Relaxed structures: CdHgZn2S4

One point defect at a time was put into CdHgZn2S4: Cd vacancy; Hg-on-Cd antisite; Hg vacancy. The perfect cell has 32 atoms. Its lattice was held, and the atoms relaxed.

CdHgZn2S4 (I-4), relaxed in r2SCAN (VASP):
{"group": "I-4", "cell": {"a": 5.675, "c": 11.133}, "sites": [["Cd", "2c", 0, 0.5, 0.25], ["Hg", "2b", 0, 0, 0.5], ["S", "8g", 0.217, 0.248, 0.8741], ["Zn", "2a", 0, 0, 0], ["Zn", "2d", 0, 0.5, 0.75]]}

A neutral Cd vacancy in CdHgZn2S4 (I-4), 32-atom cell, spin-polarized, relaxed in r2SCAN (VASP):
{"group": "I-4", "cell": {"a": 8.025, "c": 22.266}, "sites": [["Cd", "2a", 0, 0, 0], ["Cd", "2c", 0, 0.5, 0.25], ["Cd", "2d", 0, 0.5, 0.75], ["Hg", "8g", 0.2352, 0.7552, 0.3799], ["S", "8g", 0.0132, 0.7643, 0.1866], ["S", "8g", 0.0153, 0.2647, 0.9366], ["S", "8g", 0.0182, 0.7664, 0.6879], ["S", "8g", 0.0219, 0.2632, 0.4419], ["Zn", "4e", 0, 0, 0.2489], ["Zn", "4f", 0, 0.5, 0.501], ["Zn", "8g", 0.2455, 0.2516, 0.3761]]}

A neutral Cd vacancy in CdHgZn2S4 (I-4), 32-atom cell, spin-polarized, relaxed in PBEsol (VASP):
{"group": "I-4", "cell": {"a": 7.963, "c": 22.153}, "sites": [["Cd", "2a", 0, 0, 0], ["Cd", "2c", 0, 0.5, 0.25], ["Cd", "2d", 0, 0.5, 0.75], ["Hg", "8g", 0.2346, 0.7542, 0.3801], ["S", "8g", 0.013, 0.7634, 0.1862], ["S", "8g", 0.0147, 0.2651, 0.9369], ["S", "8g", 0.0172, 0.7659, 0.6877], ["S", "8g", 0.021, 0.2562, 0.4434], ["Zn", "4e", 0, 0, 0.2487], ["Zn", "4f", 0, 0.5, 0.0009], ["Zn", "8g", 0.2435, 0.251, 0.3769]]}

A neutral Hg-on-Cd antisite in CdHgZn2S4 (I-4), 32-atom cell, relaxed in r2SCAN (VASP):
{"group": "I-4", "cell": {"a": 8.025, "c": 22.266}, "sites": [["Cd", "2a", 0, 0, 0], ["Cd", "2c", 0, 0.5, 0.25], ["Cd", "2d", 0, 0.5, 0.75], ["Hg", "2b", 0, 0, 0.5], ["Hg", "8g", 0.2493, 0.7504, 0.8747], ["S", "8g", 0.0171, 0.2675, 0.4374], ["S", "8g", 0.0174, 0.7654, 0.6879], ["S", "8g", 0.0176, 0.2654, 0.9379], ["S", "8g", 0.018, 0.7657, 0.1881], ["Zn", "4e", 0, 0, 0.2502], ["Zn", "4f", 0, 0.5, 0.5003], ["Zn", "8g", 0.2497, 0.2502, 0.8749]]}

A neutral Hg-on-Cd antisite in CdHgZn2S4 (I-4), 32-atom cell, relaxed in PBEsol (VASP):
{"group": "I-4", "cell": {"a": 7.963, "c": 22.153}, "sites": [["Cd", "2a", 0, 0, 0], ["Cd", "2c", 0, 0.5, 0.25], ["Cd", "2d", 0, 0.5, 0.75], ["Hg", "2b", 0, 0, 0.5], ["Hg", "8g", 0.2492, 0.7506, 0.8747], ["S", "8g", 0.0163, 0.2668, 0.4374], ["S", "8g", 0.0167, 0.7648, 0.6878], ["S", "8g", 0.0169, 0.2649, 0.9379], ["S", "8g", 0.0175, 0.7652, 0.1882], ["Zn", "4e", 0, 0, 0.2503], ["Zn", "4f", 0, 0.5, 0.5002], ["Zn", "8g", 0.2498, 0.2502, 0.875]]}

A neutral Hg vacancy in CdHgZn2S4 (I-4), 32-atom cell, spin-polarized, relaxed in r2SCAN (VASP):
{"group": "I-4", "cell": {"a": 8.025, "c": 22.266}, "sites": [["Cd", "8g", 0.2417, 0.2466, 0.8774], ["Hg", "2b", 0, 0, 0.5], ["Hg", "2c", 0, 0.5, 0.25], ["Hg", "2d", 0, 0.5, 0.75], ["S", "8g", 0.0123, 0.2333, 0.6865], ["S", "8g", 0.0145, 0.734, 0.4358], ["S", "8g", 0.0175, 0.232, 0.1869], ["S", "8g", 0.0178, 0.7304, 0.9399], ["Zn", "4e", 0, 0, 0.2504], ["Zn", "4f", 0, 0.5, 0.0017], ["Zn", "8g", 0.2449, 0.7469, 0.8763]]}

A neutral Hg vacancy in CdHgZn2S4 (I-4), 32-atom cell, spin-polarized, relaxed in PBEsol (VASP):
{"group": "I-4", "cell": {"a": 7.963, "c": 22.153}, "sites": [["Cd", "8g", 0.239, 0.2458, 0.8787], ["Hg", "2b", 0, 0, 0.5], ["Hg", "2c", 0, 0.5, 0.25], ["Hg", "2d", 0, 0.5, 0.75], ["S", "8g", 0.012, 0.2352, 0.6854], ["S", "8g", 0.0137, 0.7331, 0.4364], ["S", "8g", 0.0166, 0.2323, 0.1871], ["S", "8g", 0.0177, 0.7419, 0.9423], ["Zn", "4e", 0, 0, 0.2514], ["Zn", "4f", 0, 0.5, 0.5014], ["Zn", "8g", 0.2425, 0.7487, 0.8775]]}
